Relaxed structures: Al2NP

In Al2NP, one Al atom in 14 (4-fold site) was replaced by Ge or In. All runs used one cell of 28 atoms, in which the atoms and the lattice relaxed.

Ge substituting for Al (4-fold site) in Al2NP (R3m), 1 in 14, relaxed in PBE+D3(BJ) (VASP):
{"group": "R3", "cell": {"a": 9.084, "c": 17.389}, "sites": [["Al", "3a", 0, 0, 0.5919], ["Al", "9b", 0.0439, 0.8086, 0.7874], ["Al", "9b", 0.0482, 0.8081, 0.2574], ["Al", "9b", 0.1424, 0.4288, 0.5911], ["Al", "9b", 0.1473, 0.4334, 0.1206], ["Ge", "3a", 0, 0, 0.1125], ["N", "3a", 0, 0, 0.2259], ["N", "9b", 0.0466, 0.8093, 0.8964], ["N", "9b", 0.1429, 0.429, 0.2296], ["P", "3a", 0, 0, 0.7254], ["P", "9b", 0.0485, 0.8094, 0.3913], ["P", "9b", 0.1375, 0.4228, 0.7265]]}

In substituting for Al (4-fold site) in Al2NP (R3m), 1 in 14, relaxed in PBE+D3(BJ) (VASP):
{"group": "R3", "cell": {"a": 9.156, "c": 17.528}, "sites": [["Al", "3a", 0, 0, 0.7408], ["Al", "9b", 0.0448, 0.2349, 0.8796], ["Al", "9b", 0.048, 0.2392, 0.4098], ["Al", "9b", 0.1425, 0.712, 0.2127], ["Al", "9b", 0.1437, 0.7138, 0.7392], ["In", "3a", 0, 0, 0.2196], ["N", "3a", 0, 0, 0.0942], ["N", "9b", 0.0489, 0.2386, 0.7713], ["N", "9b", 0.1439, 0.7156, 0.1043], ["P", "3a", 0, 0, 0.6062], ["P", "9b", 0.0522, 0.259, 0.2781], ["P", "9b", 0.1396, 0.7105, 0.6053]]}
